Nb2NiPt (Pmm2)

Nb2NiPt was derived from NbPt (Pmma) by making a 1 + 1 superlattice of Pt and Ni (100) planes.

Method
The geometry is from r2SCAN (VASP, 450 eV cutoff) under symmetry constraints. Values from PBEsol (VASP) and the machine-learned potential PET-OMat-S follow a separate relaxation.

Computing times, on virtual CPUs of a shared Intel Xeon server
Method | k-points | One run
r2SCAN (VASP) | 13×8×7 | not given
r2SCAN (GPAW) | 13×8×7 | 7.7 min on 2 CPUs
PBEsol (VASP) | 13×8×7 | not given
revTPSS (VASP) | 13×8×7 | not given
TM (VASP) | 13×8×7 | not given
PET-OMat-S | n/a | under 1 s on 1 CPU
One run is the wall time to compute the 4-atom cell from scratch, at fixed geometry with those k-points, plus any analysis of its bands, orbitals and charges, which differs between methods.

The properties listed below are for a state with no moment on Ni. The density of states is a broadened average over interpolated bands, and can be 20% or more from the value at the Fermi level itself.

Structure
The crystal is orthorhombic (Pmm2). Its primitive cell in fractional coordinates:
a, b, c = 2.751, 4.502, 4.938 Å; α, β, γ = 90°, 90°, 90°
Nb 0 0.25 0.8228
Nb 0 0.75 0.1877
Ni 0.5 0.25 0.3249
Pt 0.5 0.75 0.6646

Stability
At 0 K, PET-OMat-S finds no imaginary vibration in a supercell of 64 atoms.

Properties
Property | Method and value
Formation energy (eV/atom) | r2SCAN gives −0.385, PBEsol gives −0.392, PET-OMat-S gives −0.368
Volume per atom (Å³) | r2SCAN gives 15.29, PBEsol gives 14.98, PET-OMat-S gives 15.63
Bulk modulus (GPa) | PET-OMat-S gives 205
Density of states within 0.4 eV of E_F (states/eV per atom) | r2SCAN gives 0.91, PBEsol gives 0.93

It has no band gap in r2SCAN, and the states at the Fermi level are mainly Nb d and Ni d.